Relaxed structures: VRhSb

Films of VRhSb with (110) faces were cut to different thicknesses. Each has the bulk's composition, and bare surfaces. Indices refer to the conventional cell of the ordered crystal (F-43m). The in-plane lattice was held at the bulk's, and all atoms relaxed.

VRhSb (F-43m), spin-polarized, relaxed in PBEsol:
{"group": "F-43m", "cell": {"a": 6.001}, "sites": [["Rh", "4c", 0.25, 0.25, 0.25], ["Sb", "4b", 0, 0, 0.5], ["V", "4a", 0, 0, 0]]}

The (110) surface of VRhSb (F-43m), 4.2 Å film, spin-polarized, relaxed in PBEsol:
6
Lattice="6.001 0 0 0 4.2434 0 0 0 15.1216" pbc="T T F"
Sb 0.047 2.122 6.225
Rh 4.423 0 6.675
V 3.031 2.122 6.804
V 0.03 0 8.317
Rh 1.423 2.122 8.447
Sb 3.048 0 8.896

The (110) surface of VRhSb (F-43m), 4.2 Å film, spin-polarized, relaxed in r2SCAN (doubtful):
6
Lattice="6.0458 0 0 0 4.275 0 0 0 15.1216" pbc="T T F"
Sb 0.047 2.138 6.214
Rh 4.467 0 6.677
V 3.043 2.138 6.784
V 0.02 0 8.337
Rh 1.444 2.138 8.445
Sb 3.07 0 8.907

The (110) surface of VRhSb (F-43m), 6.4 Å film, spin-polarized, relaxed in PBEsol:
9
Lattice="6.001 0 0 0 4.2434 0 0 0 17.2432" pbc="T T F"
Sb 0.113 2.122 6.282
Rh 4.479 0 6.689
V 3.084 2.122 6.666
Sb 2.847 0 8.622
V 5.901 0 8.622
Rh 1.404 2.122 8.622
Rh 4.479 0 10.554
V 3.084 2.122 10.577
Sb 0.113 2.122 10.961

The (110) surface of VRhSb (F-43m), 6.4 Å film, spin-polarized, relaxed in r2SCAN:
9
Lattice="6.0458 0 0 0 4.275 0 0 0 17.2432" pbc="T T F"
Sb 0.122 2.138 6.245
Rh 4.559 0 6.709
V 3.133 2.138 6.7
Sb 2.834 0 8.622
V 5.892 0 8.622
Rh 1.341 2.138 8.622
Rh 4.559 0 10.534
V 3.133 2.138 10.543
Sb 0.122 2.138 10.999

The (110) surface of VRhSb (F-43m), 8.5 Å film, spin-polarized, relaxed in PBEsol:
12
Lattice="6.001 0 0 0 4.2434 0 0 0 19.3648" pbc="T T F"
Sb 0.187 2.122 6.271
Rh 4.538 0 6.709
V 3.152 2.122 6.659
Sb 2.85 0 8.629
V 5.907 0 8.571
Rh 1.37 2.122 8.673
Rh 4.37 0 10.691
Sb 5.85 2.122 10.736
V 2.907 2.122 10.794
V 0.151 0 12.705
Rh 1.537 2.122 12.656
Sb 3.187 0 13.094

The (110) surface of VRhSb (F-43m), 8.5 Å film, spin-polarized, relaxed in r2SCAN:
12
Lattice="6.0458 0 0 0 4.275 0 0 0 19.3648" pbc="T T F"
Sb 0.224 2.138 6.25
V 3.183 2.138 6.617
Rh 4.609 0 6.698
Sb 2.848 0 8.589
V 5.925 0 8.572
Rh 1.348 2.138 8.702
Rh 4.371 0 10.663
V 2.902 2.138 10.793
Sb 5.871 2.138 10.775
V 0.16 0 12.748
Rh 1.586 2.138 12.667
Sb 3.247 0 13.115

The (110) surface of VRhSb (F-43m), 10.6 Å film, spin-polarized, relaxed in PBEsol:
15
Lattice="6.001 0 0 0 4.2434 0 0 0 21.4864" pbc="T T F"
Sb 0.233 2.122 6.274
Rh 4.598 0 6.722
V 3.183 2.122 6.651
Sb 2.885 0 8.611
V 5.937 0 8.578
Rh 1.4 2.122 8.71
Rh 4.34 0 10.743
V 2.867 2.122 10.743
Sb 5.827 2.122 10.743
Rh 1.4 2.122 12.776
Sb 2.885 0 12.875
V 5.937 0 12.909
Rh 4.598 0 14.764
V 3.183 2.122 14.835
Sb 0.233 2.122 15.213
